Relaxed structures: LiI

Films of LiI with (110) faces were cut to different thicknesses. Each has the bulk's composition, and bare surfaces. The in-plane lattice was held at the bulk's, and all atoms relaxed.

The (110) surface of LiI (Fm-3m), 4.3 Å film, relaxed in PBE (Quantum ESPRESSO):
4
Lattice="4.2563 0 0 0 6.0193 0 0 0 15.1287" pbc="T T F"
I 2.128 0 6.331
Li 2.128 3.01 7.15
Li 0 0 7.978
I 0 3.01 8.798

The (110) surface of LiI (Fm-3m), 6.4 Å film, relaxed in PBE (Quantum ESPRESSO):
6
Lattice="4.2563 0 0 0 6.0193 0 0 0 17.2574" pbc="T T F"
I 2.128 0 6.489
Li 2.128 3.01 6.8
Li 0 0 8.629
I 0 3.01 8.629
Li 2.128 3.01 10.457
I 2.128 0 10.768

The (110) surface of LiI (Fm-3m), 8.5 Å film, relaxed in PBE (Quantum ESPRESSO):
8
Lattice="4.2563 0 0 0 6.0193 0 0 0 19.3861" pbc="T T F"
I 2.128 0 6.302
Li 2.128 3.01 6.927
Li 0 0 8.091
I 0 3.01 8.629
I 2.128 0 10.757
Li 2.128 3.01 11.295
Li 0 0 12.459
I 0 3.01 13.085

The (110) surface of LiI (Fm-3m), 10.6 Å film, relaxed in PBE (Quantum ESPRESSO):
10
Lattice="4.2563 0 0 0 6.0193 0 0 0 21.5148" pbc="T T F"
I 2.128 0 6.434
Li 2.128 3.01 6.875
Li 0 0 8.383
I 0 3.01 8.634
I 2.128 0 10.757
Li 2.128 3.01 10.757
I 0 3.01 12.881
Li 0 0 13.131
Li 2.128 3.01 14.64
I 2.128 0 15.081
